Computed properties of CaMgAl4 (F-43m)

The starting structure is a calculated one from the Alexandria database (agm003204342).

The geometry is from PBEsol (VASP, 520 eV cutoff) under symmetry constraints. Values from the machine-learned potential MACE-MPA-0 and LDA (GPAW) follow a separate relaxation.

Computing times, on virtual CPUs of a shared Intel Xeon server
Method | k-points | One run
PBEsol (VASP) | 8×8×8 | not given
LDA (GPAW) | 8×8×8 | 40 s on 2 CPUs
r2SCAN (VASP) | 8×8×8 | not given
OFR2 (VASP) | 8×8×8 | not given
HSE12s (VASP) | 6×6×6 | not given
HSE06 (VASP) | 6×6×6 | not given
MACE-MPA-0 | n/a | under 1 s on 1 CPU
One run is the wall time to compute the 6-atom cell from scratch, at fixed geometry with those k-points, plus any analysis of its bands, orbitals and charges, which differs between methods. HSE06 (VASP) takes its exact exchange from every second k-point along each axis.

The density of states is a broadened average over interpolated bands, and can be 20% or more from the value at the Fermi level itself.

The crystal is cubic (F-43m). Its primitive cell in fractional coordinates:
a, b, c = 5.52, 5.52, 5.52 Å; α, β, γ = 60°, 60°, 60°
Mg 0.75 0.75 0.75
Al 0.3751 0.8747 0.3751
Al 0.3751 0.3751 0.8747
Al 0.3751 0.3751 0.3751
Al 0.8747 0.3751 0.3751
Ca 0 0 0

Property | PBEsol | MACE-MPA-0 | LDA
Formation energy (eV/atom) | −0.159 | −0.162 | −0.176
Volume per atom (Å³) | 19.83 | 20.08 | 19.27
Bulk modulus (GPa) | 61 | 58 | n/a
Density of states at E_F (states/eV per atom) | 0.44 | n/a | 0.44
Shear modulus (GPa) | 26 | 27 | n/a
Debye temperature from elasticity (K) | 407 | 410 | n/a
Highest phonon at Γ (cm⁻¹) | 387 | 280 | n/a

It has no band gap in PBEsol. It has none in HSE12s or HSE06 either.

At 0 K, PBEsol finds no imaginary vibration at the zone centre.